Crystal record: ZrMo2Si3C6 (P3m1)

The starting structure is that of SiC (P6_3mc), with 1/6 of the Si replaced by Zr and 1/3 of the Si replaced by Mo in one ordered arrangement.

Method
VASP relaxed the cell in r2SCAN, with PBE PAW potentials (C, Si, Zr_sv, Mo_sv), a 520 eV cutoff, Gaussian smearing of 0.1 eV. That geometry also served for the hybrid HSE06 (VASP). A copy was also relaxed with PBEsol (VASP).

Computing times, on virtual CPUs of a shared Intel Xeon server
Method | k-points | One run
r2SCAN (VASP) | 11×11×2 | not given
r2SCAN (GPAW) | 11×11×2 | 2.3 min on 8 CPUs
PBEsol (VASP) | 11×11×2 | not given
OFR2 (VASP) | 11×11×2 | not given
revTPSS (VASP) | 11×11×2 | not given
HSE06 (VASP) | 10×10×2 | not given
M06-SX (VASP) | 10×10×2 | not given
One run is the wall time to compute the 12-atom cell from scratch, at fixed geometry with those k-points, plus any analysis of its bands, orbitals and charges, which differs between methods. HSE06 (VASP) takes its exact exchange from every second k-point along each axis. M06-SX (VASP) takes its exact exchange from every second k-point along each axis.

A machine-learned potential finds that this structure, once disturbed, distorts and gains at least 105 meV per atom. The formation energy's elemental references include diamond-cubic C. HSE06 tends to make a metal's bands too wide and its moments too large, so a GGA is often nearer to measurement. The density of states is a broadened average over interpolated bands, and can be 20% or more from the value at the Fermi level itself.

Structure
The crystal is trigonal (P3m1). Its primitive cell in POSCAR format:
ZrMo2Si3C6
1.0
3.1888 0 0
-1.5944 2.7616 0
0 0 16.4467
C Si Zr Mo
6 3 1 2
Direct
0 0 0.8822
0 0 0.3794
0.3333 0.6667 0.6829
0.6667 0.3333 0.2286
0.6667 0.3333 0.5319
0.3333 0.6667 0.0552
0.6667 0.3333 0.3443
0.6667 0.3333 0.6491
0 0 0.4962
0.3333 0.6667 0.821
0.3333 0.6667 0.1746
0 0 0.0007

Stability
At 0 K, the machine-learned potential PET-OMat-S finds it unstable against strain.

Properties
Method | Formation energy (eV/atom) | Volume per atom (Å³) | Density of states within 0.4 eV of E_F (states/eV per atom)
r2SCAN | 0.012 | 12.07 | 0.31
HSE06 | n/a | n/a | 0.24
PBEsol | 0.103 | 11.93 | 0.32

It has no band gap in r2SCAN, and the states at the Fermi level are mainly Mo d. It has none in HSE06 or M06-SX either.